Relaxed structures: BiCrF6

One point defect at a time was put into BiCrF6: Bi-on-Cr antisite; Cr interstitial; Li interstitial. The perfect cell has 32 atoms. Its lattice was held, and the atoms relaxed.

BiCrF6 (R-3), spin-polarized, relaxed in r2SCAN:
{"group": "R-3", "cell": {"a": 5.267, "c": 14.633}, "sites": [["Bi", "3a", 0, 0, 0], ["Cr", "3b", 0, 0, 0.5], ["F", "18f", 0.0045, 0.708, 0.5763]]}

BiCrF6 (R-3), spin-polarized, relaxed in r2SCAN+rVV10:
{"group": "R-3", "cell": {"a": 5.125, "c": 14.63}, "sites": [["Bi", "3a", 0, 0, 0], ["Cr", "3b", 0, 0, 0.5], ["F", "18f", 0.0145, 0.3081, 0.4235]]}

A neutral Bi-on-Cr antisite in BiCrF6 (R-3), 32-atom cell, spin-polarized, relaxed in r2SCAN:
{"group": "R3", "cell": {"a": 10.533, "c": 14.633}, "sites": [["Bi", "3a", 0, 0, 0.4671], ["Bi", "3a", 0, 0, 0.9979], ["Bi", "9b", 0.1647, 0.785, 0.3251], ["Cr", "9b", 0.0037, 0.4689, 0.5044], ["F", "9b", 0.0035, 0.7978, 0.4106], ["F", "9b", 0.0197, 0.2096, 0.2442], ["F", "9b", 0.0291, 0.3358, 0.4258], ["F", "9b", 0.045, 0.8635, 0.7654], ["F", "9b", 0.0521, 0.7142, 0.9113], ["F", "9b", 0.0605, 0.166, 0.5768], ["F", "9b", 0.1506, 0.4792, 0.5839], ["F", "9b", 0.1906, 0.1313, 0.0921]]}

A neutral Bi-on-Cr antisite in BiCrF6 (R-3), 32-atom cell, spin-polarized, relaxed in PBEsol:
{"group": "R3", "cell": {"a": 10.817, "c": 14.453}, "sites": [["Bi", "3a", 0, 0, 0.0038], ["Bi", "3a", 0, 0, 0.4701], ["Bi", "9b", 0.1688, 0.7908, 0.323], ["Cr", "9b", 0.0087, 0.479, 0.5043], ["F", "9b", 0.0077, 0.1777, 0.9174], ["F", "9b", 0.0122, 0.2168, 0.2431], ["F", "9b", 0.0152, 0.8142, 0.4079], ["F", "9b", 0.0339, 0.8492, 0.7656], ["F", "9b", 0.0391, 0.353, 0.425], ["F", "9b", 0.0526, 0.7087, 0.9108], ["F", "9b", 0.0558, 0.1635, 0.5803], ["F", "9b", 0.195, 0.1325, 0.0924]]}

A neutral Bi-on-Cr antisite in BiCrF6 (R-3), 32-atom cell, spin-polarized, relaxed in r2SCAN+rVV10:
{"group": "R3", "cell": {"a": 10.249, "c": 14.63}, "sites": [["Bi", "3a", 0, 0, 0.4628], ["Bi", "3a", 0, 0, 0.9899], ["Bi", "9b", 0.1708, 0.7885, 0.3262], ["Cr", "9b", 0.1365, 0.3404, 0.838], ["F", "9b", 0.0123, 0.3192, 0.4295], ["F", "9b", 0.021, 0.1925, 0.2468], ["F", "9b", 0.0455, 0.7097, 0.91], ["F", "9b", 0.0553, 0.8731, 0.7641], ["F", "9b", 0.0703, 0.1685, 0.5754], ["F", "9b", 0.1235, 0.6684, 0.0776], ["F", "9b", 0.1361, 0.4636, 0.5864], ["F", "9b", 0.1829, 0.1334, 0.0897]]}

A neutral Cr interstitial in BiCrF6 (R-3), 32-atom cell, spin-polarized, relaxed in r2SCAN:
33
Lattice="0 -6.0812 -4.8778 -5.2665 3.0406 -4.8778 5.2665 3.0406 -4.8778" pbc="T T T"
Cr 2.562 -1.446 -12.205
F 0.793 -1.454 -11.218
F -2.144 0.112 -11.101
F 0.897 1.461 -11.126
Cr -0.024 -0.007 -10.195
F -0.94 1.218 -8.902
F -0.282 -1.392 -8.749
F 1.762 0.483 -8.727
F -3.538 -3.201 -8.523
F 4.55 -1.448 -8.495
F 1.931 3.201 -8.453
F 1.572 -3.348 -8.395
F -3.598 0.049 -8.405
F -1.311 4.615 -8.303
Cr 0.637 -0.328 -7.343
Cr -5.229 -0.072 -7.329
Cr 2.438 -4.471 -7.141
F -2.062 -3.113 -6.144
F 3.791 -0.192 -6.144
F -1.19 0.846 -6.114
F -4.417 1.167 -6.091
F 3.222 3.314 -6.08
F 0.909 -4.503 -6.002
F 0.08 -1.516 -5.918
F 1.397 0.8 -5.924
F -1.9 3.567 -5.872
Bi -0.017 2.515 -5.19
Bi -2.213 -1.131 -5.082
Bi 5.149 2.925 -4.915
Bi 2.328 -1.282 -4.781
F -0.858 -1.573 -3.458
F -0.995 1.614 -3.519
F 1.74 0.06 -3.098

A neutral Cr interstitial in BiCrF6 (R-3), 32-atom cell, spin-polarized, relaxed in PBEsol:
33
Lattice="0 -6.2449 -4.8176 -5.4083 3.1225 -4.8176 5.4083 3.1225 -4.8176" pbc="T T T"
Cr 2.644 -1.436 -12.02
Cr -0.051 3.061 -12.021
F 0.902 -1.503 -11.037
F -2.075 0.017 -11.014
F 0.812 1.563 -10.968
Cr -0.008 -0.022 -10.101
F -1.093 1.129 -8.832
F -0.194 -1.427 -8.658
F 1.641 0.594 -8.575
F 1.697 -3.572 -8.372
F -3.639 -3.307 -8.382
F 4.694 -1.421 -8.401
F 2.108 3.371 -8.348
F -1.215 4.807 -8.275
F -3.833 0.114 -8.246
Cr 0.589 -0.335 -7.225
Cr 2.654 -4.659 -7.144
F 3.808 -0.25 -6.085
F 1.123 -4.719 -6.011
F -2.242 -3.179 -5.993
F -4.752 1.237 -5.985
F 3.425 3.51 -6.025
F -0.088 -1.523 -5.884
F 1.34 0.754 -5.811
F -1.274 0.854 -5.838
F -1.809 3.662 -5.85
Bi -0.006 2.563 -5.096
Bi -2.317 -1.157 -5.009
Bi 5.337 3.095 -4.857
Bi 2.361 -1.447 -4.84
F -0.984 -1.704 -3.394
F -1.036 1.892 -3.341
F 2.068 -0.035 -3.174

A neutral Li interstitial in BiCrF6 (R-3), 32-atom cell, spin-polarized, relaxed in r2SCAN:
{"group": "R3", "cell": {"a": 10.533, "c": 14.633}, "sites": [["Bi", "3a", 0, 0, 0.9916], ["Bi", "9b", 0.1771, 0.3601, 0.3372], ["Cr", "3a", 0, 0, 0.4902], ["Cr", "9b", 0.1659, 0.348, 0.8381], ["F", "9b", 0.0026, 0.1679, 0.2494], ["F", "9b", 0.0092, 0.1512, 0.5681], ["F", "9b", 0.0094, 0.8616, 0.4056], ["F", "9b", 0.0099, 0.339, 0.7636], ["F", "9b", 0.0231, 0.2051, 0.9186], ["F", "9b", 0.0294, 0.6787, 0.9118], ["F", "9b", 0.0364, 0.8448, 0.7608], ["F", "9b", 0.1734, 0.1482, 0.0901], ["Li", "3a", 0, 0, 0.2985]]}

A neutral Li interstitial in BiCrF6 (R-3), 32-atom cell, spin-polarized, relaxed in PBEsol:
{"group": "R3", "cell": {"a": 10.817, "c": 14.453}, "sites": [["Bi", "3a", 0, 0, 0.9936], ["Bi", "9b", 0.1686, 0.3518, 0.3368], ["Cr", "3a", 0, 0, 0.4919], ["Cr", "9b", 0.1727, 0.8252, 0.8377], ["F", "9b", 0.0008, 0.3543, 0.4309], ["F", "9b", 0.0152, 0.8688, 0.4067], ["F", "9b", 0.0246, 0.8235, 0.7597], ["F", "9b", 0.0297, 0.6707, 0.9116], ["F", "9b", 0.0388, 0.2026, 0.9174], ["F", "9b", 0.1457, 0.003, 0.569], ["F", "9b", 0.169, 0.4946, 0.9161], ["F", "9b", 0.172, 0.1477, 0.0909], ["Li", "3a", 0, 0, 0.2947]]}

A neutral Li interstitial in BiCrF6 (R-3), 32-atom cell, spin-polarized, relaxed in r2SCAN+rVV10:
{"group": "R3", "cell": {"a": 10.249, "c": 14.63}, "sites": [["Bi", "3a", 0, 0, 0.9886], ["Bi", "9b", 0.1798, 0.812, 0.3375], ["Cr", "3a", 0, 0, 0.4902], ["Cr", "9b", 0.1556, 0.3474, 0.8379], ["F", "9b", 0.003, 0.8542, 0.4049], ["F", "9b", 0.0075, 0.2058, 0.9194], ["F", "9b", 0.01, 0.3349, 0.0951], ["F", "9b", 0.0127, 0.1727, 0.2482], ["F", "9b", 0.0232, 0.1592, 0.571], ["F", "9b", 0.0308, 0.69, 0.911], ["F", "9b", 0.0487, 0.8664, 0.7627], ["F", "9b", 0.1773, 0.1496, 0.0887], ["Li", "3a", 0, 0, 0.3021]]}
